Relaxed structures: Ga6AlAs3Sb4

In Ga6AlAs3Sb4, every Al atom was replaced by B or In. Each began in the structure of Ga6AlAs3Sb4, and the atoms and the lattice relaxed within its symmetry.

Ga6AlAs3Sb4 (R3m), relaxed in PBE+D3(BJ) (CP2K):
{"group": "R3m", "cell": {"a": 4.218, "c": 72.369}, "sites": [["Al", "3a", 0, 0, 0.8595], ["As", "3a", 0, 0, 0.3215], ["As", "3a", 0, 0, 0.7493], ["As", "3a", 0, 0, 0.8935], ["Ga", "3a", 0, 0, 0.143], ["Ga", "3a", 0, 0, 0.2874], ["Ga", "3a", 0, 0, 0.4262], ["Ga", "3a", 0, 0, 0.5707], ["Ga", "3a", 0, 0, 0.7152], ["Ga", "3a", 0, 0, 0.9985], ["Sb", "3a", 0, 0, 0.0353], ["Sb", "3a", 0, 0, 0.1795], ["Sb", "3a", 0, 0, 0.463], ["Sb", "3a", 0, 0, 0.6074]]}

Ga6BAs3Sb4 (R3m), relaxed in PBE+D3(BJ) (CP2K):
{"group": "R3m", "cell": {"a": 4.119, "c": 71.181}, "sites": [["As", "3a", 0, 0, 0.1107], ["As", "3a", 0, 0, 0.2494], ["As", "3a", 0, 0, 0.68], ["B", "3a", 0, 0, 0.14], ["Ga", "3a", 0, 0, 0.0023], ["Ga", "3a", 0, 0, 0.2839], ["Ga", "3a", 0, 0, 0.4328], ["Ga", "3a", 0, 0, 0.5718], ["Ga", "3a", 0, 0, 0.7145], ["Ga", "3a", 0, 0, 0.8534], ["Sb", "3a", 0, 0, 0.3955], ["Sb", "3a", 0, 0, 0.5344], ["Sb", "3a", 0, 0, 0.8163], ["Sb", "3a", 0, 0, 0.9649]]}

Ga6InAs3Sb4 (R3m), relaxed in PBE+D3(BJ) (CP2K):
{"group": "R3m", "cell": {"a": 4.255, "c": 73.297}, "sites": [["As", "3a", 0, 0, 0.1035], ["As", "3a", 0, 0, 0.2518], ["As", "3a", 0, 0, 0.6778], ["Ga", "3a", 0, 0, 0.0013], ["Ga", "3a", 0, 0, 0.2857], ["Ga", "3a", 0, 0, 0.4271], ["Ga", "3a", 0, 0, 0.5755], ["Ga", "3a", 0, 0, 0.7115], ["Ga", "3a", 0, 0, 0.8592], ["In", "3a", 0, 0, 0.1394], ["Sb", "3a", 0, 0, 0.3908], ["Sb", "3a", 0, 0, 0.5387], ["Sb", "3a", 0, 0, 0.823], ["Sb", "3a", 0, 0, 0.9649]]}
